Relaxed structures: Mg2WB6

In Mg2WB6, one Mg atom in 8 was replaced by Zn, Cd or Pb. All runs used one cell of 36 atoms, in which the atoms and the lattice relaxed.

Zn substituting for Mg in Mg2WB6 (P6/mmm), 1 in 8, relaxed in PBEsol (VASP):
{"group": "P6mm", "cell": {"a": 6.016, "c": 10.491}, "sites": [["B", "2b", "1/3", "2/3", 0.1592], ["B", "2b", "1/3", "2/3", 0.5034], ["B", "2b", "1/3", "2/3", 0.838], ["B", "6e", 0.166, 0.3321, 0.8423], ["B", "6e", 0.1668, 0.3336, 0.4988], ["B", "6e", 0.1668, 0.3337, 0.161], ["Mg", "1a", 0, 0, 0.335], ["Mg", "3c", 0, 0.5, 0.3368], ["Mg", "3c", 0, 0.5, 0.6647], ["W", "1a", 0, 0, 0.0006], ["W", "3c", 0, 0.5, 0.0006], ["Zn", "1a", 0, 0, 0.6447]]}

Cd substituting for Mg in Mg2WB6 (P6/mmm), 1 in 8, relaxed in PBEsol (VASP):
{"group": "P6mm", "cell": {"a": 6.034, "c": 10.601}, "sites": [["B", "2b", "1/3", "2/3", 0.1576], ["B", "2b", "1/3", "2/3", 0.4997], ["B", "2b", "1/3", "2/3", 0.8381], ["B", "6e", 0.1668, 0.3336, 0.1615], ["B", "6e", 0.1671, 0.3341, 0.8476], ["B", "6e", 0.1675, 0.335, 0.4937], ["Cd", "1a", 0, 0, 0.6593], ["Mg", "1a", 0, 0, 0.3335], ["Mg", "3c", 0, 0.5, 0.3343], ["Mg", "3c", 0, 0.5, 0.6625], ["W", "1a", 0, 0, 0.0039], ["W", "3c", 0, 0.5, 0.0019]]}

Pb substituting for Mg in Mg2WB6 (P6/mmm), 1 in 8, relaxed in PBEsol (VASP):
{"group": "P6mm", "cell": {"a": 6.058, "c": 10.747}, "sites": [["B", "2b", "1/3", "2/3", 0.159], ["B", "2b", "1/3", "2/3", 0.4958], ["B", "2b", "1/3", "2/3", 0.8417], ["B", "6e", 0.1662, 0.3325, 0.1614], ["B", "6e", 0.1687, 0.3374, 0.4877], ["B", "6e", 0.1689, 0.3378, 0.8549], ["Mg", "1a", 0, 0, 0.3307], ["Mg", "3c", 0, 0.5, 0.3307], ["Mg", "3c", 0, 0.5, 0.661], ["Pb", "1a", 0, 0, 0.6564], ["W", "1a", 0, 0, 0.0021], ["W", "3c", 0, 0.5, 0.0062]]}
